Relaxed structures: NbO2

In NbO2, every Nb atom was replaced by Ti, Zr or Ta. Each began in the structure of NbO2, and the atoms and the lattice relaxed within its symmetry.

NbO2 (I41/amd), unstable to distortion according to a learned potential, relaxed in LDA (VASP):
{"group": "I4_1/amd", "origin": 2, "cell": {"a": 3.98, "c": 8.631}, "sites": [["Nb", "4a", 0, 0.25, 0.875], ["O", "8e", 0, 0.25, 0.1211]]}

NbO2 (I41/amd), unstable to distortion according to a learned potential, relaxed in WC (SIESTA):
{"group": "I4_1/amd", "origin": 2, "cell": {"a": 4.011, "c": 8.712}, "sites": [["Nb", "4a", 0, 0.25, 0.875], ["O", "8e", 0, 0.25, 0.1209]]}

ZrO2 (I41/amd), relaxed in WC (SIESTA):
{"group": "I4_1/amd", "origin": 2, "cell": {"a": 4.003, "c": 10.709}, "sites": [["O", "8e", 0, 0.25, 0.0759], ["Zr", "4a", 0, 0.25, 0.875]]}

TaO2 (I41/amd), relaxed in LDA (VASP):
{"group": "I4_1/amd", "origin": 2, "cell": {"a": 3.99, "c": 8.62}, "sites": [["O", "8e", 0, 0.25, 0.1217], ["Ta", "4a", 0, 0.25, 0.875]]}

TaO2 (I41/amd), relaxed in WC (SIESTA):
{"group": "I4_1/amd", "origin": 2, "cell": {"a": 4.004, "c": 8.677}, "sites": [["O", "8e", 0, 0.25, 0.1214], ["Ta", "4a", 0, 0.25, 0.875]]}

ZrO2 (I41/amd), held on the lattice of NbO2, relaxed in r2SCAN (VASP):
{"group": "I4_1/amd", "origin": 2, "cell": {"a": 4.014, "c": 8.799}, "sites": [["O", "8e", 0, 0.25, 0.1054], ["Zr", "4a", 0, 0.25, 0.875]]}

ZrO2 (I41/amd), held on the lattice of NbO2, relaxed in LDA (VASP):
{"group": "I4_1/amd", "origin": 2, "cell": {"a": 3.98, "c": 8.631}, "sites": [["O", "8e", 0, 0.25, 0.108], ["Zr", "4a", 0, 0.25, 0.875]]}

ZrO2 (I41/amd), held on the lattice of NbO2, relaxed in WC (SIESTA):
{"group": "I4_1/amd", "origin": 2, "cell": {"a": 4.011, "c": 8.711}, "sites": [["O", "8e", 0, 0.25, 0.1074], ["Zr", "4a", 0, 0.25, 0.875]]}
